Magnetic moments of Gd2Au2Pb (P4/mbm)

The starting structure is that of Sc2Au2Sn (P4/mbm), with Sc replaced by Gd, and Sn replaced by Pb.

VASP relaxed the atoms and the lattice in PBE+U, with PBE PAW potentials (Gd, Au, Pb_d), a 520 eV cutoff, Gaussian smearing of 0.1 eV, U = 6 eV on Gd f and 3×3×7 k-points along the computed cell's own vectors. The spins are collinear and spin–orbit coupling is left out, so no moment has an orbital part. An atom's moment is the part within a sphere round it, so the atoms' moments needn't add up to the cell's. In a test, a search of spin orders like the one below ended with antiparallel spins for three in four known antiferromagnets, and with parallel ones for seven in eight ferromagnets.

Computing times, on virtual CPUs of a shared Intel Xeon server
Method | k-points | Work | Runs | Total CPU time
PBE+U (VASP) | 3×3×7 | 1 cell of 10 atoms, relaxed | 8 | 60 h
A total includes any relaxation, mostly from another method's geometry, and further runs for band edges, spin states, other properties or references, whose cells and meshes can differ.

The PBE+U formation energy is against the pure elements, each relaxed by the same method, and has no fitted corrections. In a test on known compounds, such values lay typically 0.05 eV per atom from measured enthalpies, and over 0.18 in one case of ten. It doesn't show whether the crystal is stable against other compounds.

The crystal is tetragonal, P4/mbm (No. 127), with a = 8.197 Å, c = 3.758 Å. These and the sites are of the conventional cell, and the computed one has 10 atoms.

Element | Site | Position | Spin moment in PBE+U (μB)
Gd | 4g | 0.1700, 0.3300, 0 | 6.94
Au | 4h | 0.3751, 0.1249, 1/2 | −0.01
Pb | 2b | 0, 0, 1/2 | −0.02

Property | Method and value
Net spin moment of the 10-atom cell | PBE+U gives 29.08 μB
Formation energy | PBE+U gives −0.751 eV/atom
Volume | PBE+U gives 25.25 Å³ per atom

In PBE+U the state given has parallel spins, and no gap or one of under 0.1 eV. Its spins started with sizes of 7 μB on Gd. The crystal was first relaxed from a start with parallel spins, and two other patterns of signs were then tried at that geometry. The first state is the one given. The nearest other had antiparallel spins that cancel, and lay within 1 meV per atom of Gd of it, above or below. So small a difference leaves the true order open. The relaxation kept the symmetry of the atoms and their starting spins. Any distortions of under 0.02 Å were then averaged out.